Cs2HgS (Fm-3m)

Cs2HgS was built from Cs2HgTe (Fm-3m) by replacing Te by S.

VASP relaxed the cell in PBEsol, with PBE PAW potentials (S, Cs_sv, Hg), a 450 eV cutoff, Gaussian smearing of 0.02 eV. That geometry also served for G0W0@LDA (ABINIT). A copy was also relaxed with the machine-learned potential PET-OMAD-S+D3(BJ).

Computing times, on virtual CPUs of a shared server
Method | k-points | One run
PBEsol (VASP) | 6×6×6 | not given
r2SCAN (VASP) | 6×6×6 | not given
HSE06 (PySCF) | 3×3×3 | 7.9 min on 1 CPU
G0W0@LDA (ABINIT) | 3×3×3 | not given
PET-OMAD-S+D3(BJ) | n/a | under 1 s on 1 CPU
One run is the wall time to compute the 4-atom cell from scratch, at fixed geometry with those k-points, plus any analysis of its bands, orbitals and charges, which differs between methods.

The G0W0@LDA k-mesh misses a band edge, which was reached by a step of 0.37 eV along the PBEsol bands. Spin-orbit coupling is left out of the properties listed below, though the crystal holds Hg. The formation energy's elemental references include the S8 molecule. In PBEsol, the conduction edge lies off the points of symmetry and was only roughly located, which at times puts the electron mass 10% or more off.

The crystal is cubic (Fm-3m). Its primitive cell in extended XYZ format, in Å:
4
Lattice="0 4.139 4.139 4.139 0 4.139 4.139 4.139 0" pbc="T T T"
S 0 0 0
Cs 6.208 6.208 6.208
Cs 2.069 2.069 2.069
Hg 4.139 4.139 4.139

Property | Method and value
Band gap (eV) | PBEsol gives 1.69, G0W0@LDA gives 2.85
Formation energy (eV/atom) | PBEsol gives −0.712, PET-OMAD-S+D3(BJ) gives −0.819
Volume per atom (Å³) | PBEsol gives 35.45, PET-OMAD-S+D3(BJ) gives 32.70
Mean static permittivity | PBEsol gives 24.2
Bulk modulus (GPa) | PBEsol gives 18, PET-OMAD-S+D3(BJ) gives 23
Harmonic-mean electron mass (m_e) | PBEsol gives 0.293

In PBEsol the gap is indirect; the valence edge is mainly S p; the conduction edge is mainly Hg p and Cs d.

At 0 K, PBEsol finds no imaginary vibration at the zone centre, though PET-OMAD-S+D3(BJ) finds a vibration that is very soft or unstable.